Computed properties of AuAlPt2H12 (P-1)

This crystal was derived from CuAlPt2F12 (P-1; itself made from ZnPtF6 by substitution) by replacing Cu by Au, then replacing F by H.

Method
The geometry is from r2SCAN (VASP, 520 eV cutoff) under symmetry constraints. Single-point runs followed with the hybrid HSEsol (VASP) and rev-vdW-DF2 (VASP). Values from PBEsol (GPAW) follow a separate relaxation.

Computing times, on virtual CPUs of a shared AMD EPYC server
Method | k-points | One run
r2SCAN (VASP) | 9×8×4 | not given
PBEsol (GPAW) | 9×8×4 | 3 min on 8 CPUs
rev-vdW-DF2 (VASP) | 9×8×4 | not given
rSCAN (Quantum ESPRESSO) | 9×8×4 | not given
HSEsol (VASP) | 5×5×2 | not given
One run is the wall time to compute the 16-atom cell from scratch, at fixed geometry with those k-points, plus any analysis of its bands, orbitals and charges, which differs between methods.

The cell's proportions changed by 31% as it relaxed. A machine-learned potential finds that this structure, once disturbed, distorts and gains at least 55 meV per atom. Spin-orbit coupling is left out of the properties listed below, though the crystal holds Pt.

Structure
Triclinic, P-1 (No. 2), with a = 4.667 Å, b = 4.770 Å, c = 7.581 Å, α = 81.2°, β = 82.7°, γ = 61.6°
H 2i (0.155, 0.557, 0.680), 2i (0.205, 0.192, 0.551), 2i (0.583, 0.082, 0.707), 2i (0.738, 0.160, 0.133), 2i (0.729, 0.723, 0.037), 2i (0.209, 0.617, 0.175)
Al 1e (1/2, 1/2, 0)
Au 1b (0, 0, 1/2)
Pt 2i (0.209, 0.214, 0.772)

Stability
In r2SCAN it is unstable against its elements.

Properties
Property | Method and value
Band gap (eV) | r2SCAN gives 0.83, HSEsol gives 1.24, PBEsol gives 0.29, rev-vdW-DF2 gives 0.63
Formation energy (eV/atom) | r2SCAN gives 0.055, PBEsol gives 0.034
Volume per atom (Å³) | r2SCAN gives 9.15, PBEsol gives 8.79

In r2SCAN the gap is indirect; the valence edge is mainly Au d and H s. The machine-learned potential SevenNet-l3i5 has no result, as it relaxes the crystal to another structure.